Crystal record: In4NSb2As (Cm)

This crystal was modelled from In4NP2As (Cm; itself made from InP by substitution) by replacing P by Sb.

How was it computed?
We optimised the atoms and lattice with plane-wave r2SCAN, keeping the symmetry. For comparison we relaxed it with the hybrid HSE06, PBEsol and the machine-learned potential MACE-MPA-0.

Computing times, on virtual CPUs of a shared AMD EPYC server
Method | k-points | One run
r2SCAN | 10×10×6 | 4.1 min on 2 CPUs
PBEsol | 10×10×6 | 3.7 min on 1 CPU
HSE06 | 10×10×6 | 2.6 min on 16 CPUs
MACE-MPA-0 | n/a | under 1 s on 1 CPU
One run is the wall time to compute the 8-atom cell from scratch, at fixed geometry with those k-points, plus any analysis of its bands, orbitals and charges, which differs between methods.

HSE06 tends to make a metal's bands too wide and its moments too large, so a GGA is often nearer to measurement. The density of states is a broadened average over interpolated bands, and can be 20% or more from the value at the Fermi level itself.

What does the calculation predict?
Property | r2SCAN | HSE06 | PBEsol | MACE-MPA-0
Formation energy (eV/atom) | −0.074 | −0.003 | 0.061 | 0.020
Volume per atom (Å³) | 27.60 | 27.45 | 27.15 | 28.30
Bulk modulus (GPa) | n/a | n/a | n/a | 52
Density of states within 0.4 eV of E_F (states/eV per atom) | 0.13 | 0.09 | 0.17 | n/a

It has no band gap in r2SCAN. It has none in HSE06 either.

What is known of its stability?
At 0 K, r2SCAN finds no imaginary vibration at the zone centre.

Where are the atoms?
The crystal is monoclinic, Cm (No. 8), with a = 14.100 Å, b = 4.256 Å, c = 7.484 Å, β = 100.6°. Its sites are N 2a (0.3114, 0, 0.445); Sb 2a (0.8117, 0, 0.940), 2a (0.5682, 0, 0.212); As 2a (0.0570, 0, 0.662); In 2a (0.0132, 0, 0.981), 2a (0.4679, 0, 0.503), 2a (0.7702, 0, 0.312), 2a (0.2504, 0, 0.696).